Relaxed structures: TaNbCu3Al3

Biaxial strain was applied to TaNbCu3Al3 in the (001) plane. Positive strain is tensile. Indices refer to the conventional cell of the ordered crystal (P4mm). The atoms and the rest of the lattice relaxed, so that the only stress is the imposed one.

TaNbCu3Al3 (P4mm), relaxed in r2SCAN+D3(BJ)-ATM (our DFT code):
{"group": "P4mm", "cell": {"a": 3.832, "c": 7.888}, "sites": [["Al", "1a", 0, 0, 0.526], ["Al", "2c", 0, 0.5, 0.2449], ["Cu", "1b", 0.5, 0.5, 0.9682], ["Cu", "2c", 0, 0.5, 0.7545], ["Nb", "1a", 0, 0, 0.9851], ["Ta", "1b", 0.5, 0.5, 0.5221]]}

TaNbCu3Al3 (P4mm), relaxed in mBEEF (VASP):
{"group": "P4mm", "cell": {"a": 3.83, "c": 7.866}, "sites": [["Al", "1a", 0, 0, 0.5297], ["Al", "2c", 0, 0.5, 0.2446], ["Cu", "1b", 0.5, 0.5, 0.9668], ["Cu", "2c", 0, 0.5, 0.7537], ["Nb", "1a", 0, 0, 0.9847], ["Ta", "1b", 0.5, 0.5, 0.5223]]}

TaNbCu3Al3 (P4mm), relaxed in HSEsol (our DFT code):
{"group": "P4mm", "cell": {"a": 3.829, "c": 7.882}, "sites": [["Al", "1a", 0, 0, 0.529], ["Al", "2c", 0, 0.5, 0.2433], ["Cu", "1b", 0.5, 0.5, 0.9659], ["Cu", "2c", 0, 0.5, 0.7552], ["Nb", "1a", 0, 0, 0.9853], ["Ta", "1b", 0.5, 0.5, 0.5228]]}

TaNbCu3Al3 (P4mm), -3% biaxial strain in the (001) plane, relaxed in r2SCAN (our DFT code):
{"group": "P4mm", "cell": {"a": 3.73, "c": 8.174}, "sites": [["Al", "1a", 0, 0, 0.5279], ["Al", "2c", 0, 0.5, 0.247], ["Cu", "1b", 0.5, 0.5, 0.9657], ["Cu", "2c", 0, 0.5, 0.7537], ["Nb", "1a", 0, 0, 0.9888], ["Ta", "1b", 0.5, 0.5, 0.5163]]}

TaNbCu3Al3 (P4mm), -3% biaxial strain in the (001) plane, relaxed in PBEsol (our DFT code):
{"group": "P4mm", "cell": {"a": 3.72, "c": 8.137}, "sites": [["Al", "1a", 0, 0, 0.5299], ["Al", "2c", 0, 0.5, 0.246], ["Cu", "1b", 0.5, 0.5, 0.9652], ["Cu", "2c", 0, 0.5, 0.7541], ["Nb", "1a", 0, 0, 0.9881], ["Ta", "1b", 0.5, 0.5, 0.5167]]}

TaNbCu3Al3 (P4mm), -3% biaxial strain in the (001) plane, relaxed in r2SCAN+D3(BJ)-ATM (our DFT code):
{"group": "P4mm", "cell": {"a": 3.717, "c": 8.142}, "sites": [["Al", "1a", 0, 0, 0.5271], ["Al", "2c", 0, 0.5, 0.2469], ["Cu", "1b", 0.5, 0.5, 0.9666], ["Cu", "2c", 0, 0.5, 0.7537], ["Nb", "1a", 0, 0, 0.9886], ["Ta", "1b", 0.5, 0.5, 0.5164]]}

TaNbCu3Al3 (P4mm), -3% biaxial strain in the (001) plane, relaxed in mBEEF (VASP):
{"group": "P4mm", "cell": {"a": 3.719, "c": 8.109}, "sites": [["Al", "1a", 0, 0, 0.5297], ["Al", "2c", 0, 0.5, 0.246], ["Cu", "1b", 0.5, 0.5, 0.967], ["Cu", "2c", 0, 0.5, 0.7535], ["Nb", "1a", 0, 0, 0.9877], ["Ta", "1b", 0.5, 0.5, 0.5165]]}

TaNbCu3Al3 (P4mm), -3% biaxial strain in the (001) plane, relaxed in HSEsol (our DFT code):
{"group": "P4mm", "cell": {"a": 3.713, "c": 8.123}, "sites": [["Al", "1a", 0, 0, 0.5272], ["Al", "2c", 0, 0.5, 0.2454], ["Cu", "1b", 0.5, 0.5, 0.9647], ["Cu", "2c", 0, 0.5, 0.7546], ["Nb", "1a", 0, 0, 0.99], ["Ta", "1b", 0.5, 0.5, 0.5181]]}

TaNbCu3Al3 (P4mm), -3% biaxial strain in the (001) plane, relaxed in HSE06 (our DFT code):
{"group": "P4mm", "cell": {"a": 3.737, "c": 8.207}, "sites": [["Al", "1a", 0, 0, 0.5259], ["Al", "2c", 0, 0.5, 0.2455], ["Cu", "1b", 0.5, 0.5, 0.9659], ["Cu", "2c", 0, 0.5, 0.7544], ["Nb", "1a", 0, 0, 0.9917], ["Ta", "1b", 0.5, 0.5, 0.5167]]}

TaNbCu3Al3 (P4mm), -1.5% biaxial strain in the (001) plane, relaxed in r2SCAN (our DFT code):
{"group": "P4mm", "cell": {"a": 3.787, "c": 8.05}, "sites": [["Al", "1a", 0, 0, 0.5275], ["Al", "2c", 0, 0.5, 0.246], ["Cu", "1b", 0.5, 0.5, 0.9665], ["Cu", "2c", 0, 0.5, 0.754], ["Nb", "1a", 0, 0, 0.9868], ["Ta", "1b", 0.5, 0.5, 0.5191]]}

TaNbCu3Al3 (P4mm), -1.5% biaxial strain in the (001) plane, relaxed in PBEsol (our DFT code):
{"group": "P4mm", "cell": {"a": 3.778, "c": 8.013}, "sites": [["Al", "1a", 0, 0, 0.5296], ["Al", "2c", 0, 0.5, 0.2449], ["Cu", "1b", 0.5, 0.5, 0.9661], ["Cu", "2c", 0, 0.5, 0.7544], ["Nb", "1a", 0, 0, 0.9861], ["Ta", "1b", 0.5, 0.5, 0.5195]]}

TaNbCu3Al3 (P4mm), -1.5% biaxial strain in the (001) plane, relaxed in r2SCAN+D3(BJ)-ATM (our DFT code):
{"group": "P4mm", "cell": {"a": 3.775, "c": 8.019}, "sites": [["Al", "1a", 0, 0, 0.5266], ["Al", "2c", 0, 0.5, 0.2459], ["Cu", "1b", 0.5, 0.5, 0.9675], ["Cu", "2c", 0, 0.5, 0.7541], ["Nb", "1a", 0, 0, 0.9867], ["Ta", "1b", 0.5, 0.5, 0.5192]]}

TaNbCu3Al3 (P4mm), -1.5% biaxial strain in the (001) plane, relaxed in mBEEF (VASP):
{"group": "P4mm", "cell": {"a": 3.776, "c": 7.998}, "sites": [["Al", "1a", 0, 0, 0.53], ["Al", "2c", 0, 0.5, 0.2454], ["Cu", "1b", 0.5, 0.5, 0.9667], ["Cu", "2c", 0, 0.5, 0.7536], ["Nb", "1a", 0, 0, 0.9861], ["Ta", "1b", 0.5, 0.5, 0.5193]]}

TaNbCu3Al3 (P4mm), -1.5% biaxial strain in the (001) plane, relaxed in HSEsol (our DFT code):
{"group": "P4mm", "cell": {"a": 3.771, "c": 8.002}, "sites": [["Al", "1a", 0, 0, 0.5284], ["Al", "2c", 0, 0.5, 0.2441], ["Cu", "1b", 0.5, 0.5, 0.9657], ["Cu", "2c", 0, 0.5, 0.7549], ["Nb", "1a", 0, 0, 0.9873], ["Ta", "1b", 0.5, 0.5, 0.5204]]}

TaNbCu3Al3 (P4mm), -1.5% biaxial strain in the (001) plane, relaxed in HSE06 (our DFT code):
{"group": "P4mm", "cell": {"a": 3.795, "c": 8.087}, "sites": [["Al", "1a", 0, 0, 0.527], ["Al", "2c", 0, 0.5, 0.2444], ["Cu", "1b", 0.5, 0.5, 0.9669], ["Cu", "2c", 0, 0.5, 0.7547], ["Nb", "1a", 0, 0, 0.9891], ["Ta", "1b", 0.5, 0.5, 0.519]]}

TaNbCu3Al3 (P4mm), +1.5% biaxial strain in the (001) plane, relaxed in r2SCAN (our DFT code):
{"group": "P4mm", "cell": {"a": 3.903, "c": 7.787}, "sites": [["Al", "1a", 0, 0, 0.5267], ["Al", "2c", 0, 0.5, 0.244], ["Cu", "1b", 0.5, 0.5, 0.9681], ["Cu", "2c", 0, 0.5, 0.7547], ["Nb", "1a", 0, 0, 0.9833], ["Ta", "1b", 0.5, 0.5, 0.5246]]}

TaNbCu3Al3 (P4mm), +1.5% biaxial strain in the (001) plane, relaxed in PBEsol (our DFT code):
{"group": "P4mm", "cell": {"a": 3.893, "c": 7.752}, "sites": [["Al", "1a", 0, 0, 0.5291], ["Al", "2c", 0, 0.5, 0.2429], ["Cu", "1b", 0.5, 0.5, 0.9672], ["Cu", "2c", 0, 0.5, 0.755], ["Nb", "1a", 0, 0, 0.9828], ["Ta", "1b", 0.5, 0.5, 0.525]]}

TaNbCu3Al3 (P4mm), +1.5% biaxial strain in the (001) plane, relaxed in r2SCAN+D3(BJ)-ATM (our DFT code):
{"group": "P4mm", "cell": {"a": 3.89, "c": 7.756}, "sites": [["Al", "1a", 0, 0, 0.5261], ["Al", "2c", 0, 0.5, 0.2439], ["Cu", "1b", 0.5, 0.5, 0.9689], ["Cu", "2c", 0, 0.5, 0.7547], ["Nb", "1a", 0, 0, 0.9832], ["Ta", "1b", 0.5, 0.5, 0.5246]]}

TaNbCu3Al3 (P4mm), +1.5% biaxial strain in the (001) plane, relaxed in mBEEF (VASP):
{"group": "P4mm", "cell": {"a": 3.891, "c": 7.696}, "sites": [["Al", "1a", 0, 0, 0.5294], ["Al", "2c", 0, 0.5, 0.2431], ["Cu", "1b", 0.5, 0.5, 0.9689], ["Cu", "2c", 0, 0.5, 0.7541], ["Nb", "1a", 0, 0, 0.9824], ["Ta", "1b", 0.5, 0.5, 0.525]]}

TaNbCu3Al3 (P4mm), +1.5% biaxial strain in the (001) plane, relaxed in HSEsol (our DFT code):
{"group": "P4mm", "cell": {"a": 3.886, "c": 7.764}, "sites": [["Al", "1a", 0, 0, 0.5301], ["Al", "2c", 0, 0.5, 0.2426], ["Cu", "1b", 0.5, 0.5, 0.9659], ["Cu", "2c", 0, 0.5, 0.7553], ["Nb", "1a", 0, 0, 0.9832], ["Ta", "1b", 0.5, 0.5, 0.5249]]}

TaNbCu3Al3 (P4mm), +1.5% biaxial strain in the (001) plane, relaxed in HSE06 (our DFT code):
{"group": "P4mm", "cell": {"a": 3.91, "c": 7.845}, "sites": [["Al", "1a", 0, 0, 0.529], ["Al", "2c", 0, 0.5, 0.2428], ["Cu", "1b", 0.5, 0.5, 0.9672], ["Cu", "2c", 0, 0.5, 0.755], ["Nb", "1a", 0, 0, 0.9848], ["Ta", "1b", 0.5, 0.5, 0.5233]]}

TaNbCu3Al3 (P4mm), +3% biaxial strain in the (001) plane, relaxed in r2SCAN (our DFT code):
{"group": "P4mm", "cell": {"a": 3.96, "c": 7.651}, "sites": [["Al", "1a", 0, 0, 0.5269], ["Al", "2c", 0, 0.5, 0.243], ["Cu", "1b", 0.5, 0.5, 0.9692], ["Cu", "2c", 0, 0.5, 0.7549], ["Nb", "1a", 0, 0, 0.9812], ["Ta", "1b", 0.5, 0.5, 0.5269]]}

TaNbCu3Al3 (P4mm), +3% biaxial strain in the (001) plane, relaxed in PBEsol (our DFT code):
{"group": "P4mm", "cell": {"a": 3.951, "c": 7.617}, "sites": [["Al", "1a", 0, 0, 0.5295], ["Al", "2c", 0, 0.5, 0.2419], ["Cu", "1b", 0.5, 0.5, 0.968], ["Cu", "2c", 0, 0.5, 0.7553], ["Nb", "1a", 0, 0, 0.9808], ["Ta", "1b", 0.5, 0.5, 0.5272]]}

TaNbCu3Al3 (P4mm), +3% biaxial strain in the (001) plane, relaxed in r2SCAN+D3(BJ)-ATM (our DFT code):
{"group": "P4mm", "cell": {"a": 3.947, "c": 7.622}, "sites": [["Al", "1a", 0, 0, 0.5263], ["Al", "2c", 0, 0.5, 0.2429], ["Cu", "1b", 0.5, 0.5, 0.9698], ["Cu", "2c", 0, 0.5, 0.755], ["Nb", "1a", 0, 0, 0.9813], ["Ta", "1b", 0.5, 0.5, 0.5268]]}

TaNbCu3Al3 (P4mm), +3% biaxial strain in the (001) plane, relaxed in mBEEF (VASP):
{"group": "P4mm", "cell": {"a": 3.949, "c": 7.58}, "sites": [["Al", "1a", 0, 0, 0.5291], ["Al", "2c", 0, 0.5, 0.2416], ["Cu", "1b", 0.5, 0.5, 0.9728], ["Cu", "2c", 0, 0.5, 0.7541], ["Nb", "1a", 0, 0, 0.9802], ["Ta", "1b", 0.5, 0.5, 0.5266]]}

TaNbCu3Al3 (P4mm), +3% biaxial strain in the (001) plane, relaxed in HSEsol (our DFT code):
{"group": "P4mm", "cell": {"a": 3.943, "c": 7.633}, "sites": [["Al", "1a", 0, 0, 0.5301], ["Al", "2c", 0, 0.5, 0.2418], ["Cu", "1b", 0.5, 0.5, 0.9665], ["Cu", "2c", 0, 0.5, 0.7556], ["Nb", "1a", 0, 0, 0.9813], ["Ta", "1b", 0.5, 0.5, 0.5272]]}

TaNbCu3Al3 (P4mm), +3% biaxial strain in the (001) plane, relaxed in HSE06 (our DFT code):
{"group": "P4mm", "cell": {"a": 3.968, "c": 7.715}, "sites": [["Al", "1a", 0, 0, 0.5291], ["Al", "2c", 0, 0.5, 0.2422], ["Cu", "1b", 0.5, 0.5, 0.9674], ["Cu", "2c", 0, 0.5, 0.7552], ["Nb", "1a", 0, 0, 0.9831], ["Ta", "1b", 0.5, 0.5, 0.5256]]}

TaNbCu3Al3 (P4mm), +3% biaxial strain in the (001) plane, other dimensions held, relaxed in r2SCAN (our DFT code):
{"group": "P4mm", "cell": {"a": 3.96, "c": 7.917}, "sites": [["Al", "1a", 0, 0, 0.5307], ["Al", "2c", 0, 0.5, 0.2443], ["Cu", "1b", 0.5, 0.5, 0.9624], ["Cu", "2c", 0, 0.5, 0.7546], ["Nb", "1a", 0, 0, 0.9834], ["Ta", "1b", 0.5, 0.5, 0.5256]]}

TaNbCu3Al3 (P4mm), +3% biaxial strain in the (001) plane, other dimensions held, relaxed in PBEsol (our DFT code):
{"group": "P4mm", "cell": {"a": 3.951, "c": 7.882}, "sites": [["Al", "1a", 0, 0, 0.5332], ["Al", "2c", 0, 0.5, 0.2429], ["Cu", "1b", 0.5, 0.5, 0.9619], ["Cu", "2c", 0, 0.5, 0.7551], ["Nb", "1a", 0, 0, 0.9826], ["Ta", "1b", 0.5, 0.5, 0.5263]]}

TaNbCu3Al3 (P4mm), +3% biaxial strain in the (001) plane, other dimensions held, relaxed in r2SCAN+D3(BJ)-ATM (our DFT code):
{"group": "P4mm", "cell": {"a": 3.947, "c": 7.888}, "sites": [["Al", "1a", 0, 0, 0.53], ["Al", "2c", 0, 0.5, 0.2441], ["Cu", "1b", 0.5, 0.5, 0.9634], ["Cu", "2c", 0, 0.5, 0.7547], ["Nb", "1a", 0, 0, 0.9834], ["Ta", "1b", 0.5, 0.5, 0.5255]]}

TaNbCu3Al3 (P4mm), +3% biaxial strain in the (001) plane, other dimensions held, relaxed in mBEEF (VASP):
{"group": "P4mm", "cell": {"a": 3.949, "c": 7.842}, "sites": [["Al", "1a", 0, 0, 0.532], ["Al", "2c", 0, 0.5, 0.2408], ["Cu", "1b", 0.5, 0.5, 0.9652], ["Cu", "2c", 0, 0.5, 0.7565], ["Nb", "1a", 0, 0, 0.9822], ["Ta", "1b", 0.5, 0.5, 0.5259]]}

TaNbCu3Al3 (P4mm), +3% biaxial strain in the (001) plane, other dimensions held, relaxed in HSEsol (our DFT code):
{"group": "P4mm", "cell": {"a": 3.943, "c": 7.884}, "sites": [["Al", "1a", 0, 0, 0.5337], ["Al", "2c", 0, 0.5, 0.2422], ["Cu", "1b", 0.5, 0.5, 0.9615], ["Cu", "2c", 0, 0.5, 0.7555], ["Nb", "1a", 0, 0, 0.9832], ["Ta", "1b", 0.5, 0.5, 0.5261]]}

TaNbCu3Al3 (P4mm), +3% biaxial strain in the (001) plane, other dimensions held, relaxed in HSE06 (our DFT code):
{"group": "P4mm", "cell": {"a": 3.968, "c": 7.968}, "sites": [["Al", "1a", 0, 0, 0.5325], ["Al", "2c", 0, 0.5, 0.2425], ["Cu", "1b", 0.5, 0.5, 0.963], ["Cu", "2c", 0, 0.5, 0.7551], ["Nb", "1a", 0, 0, 0.9851], ["Ta", "1b", 0.5, 0.5, 0.5242]]}
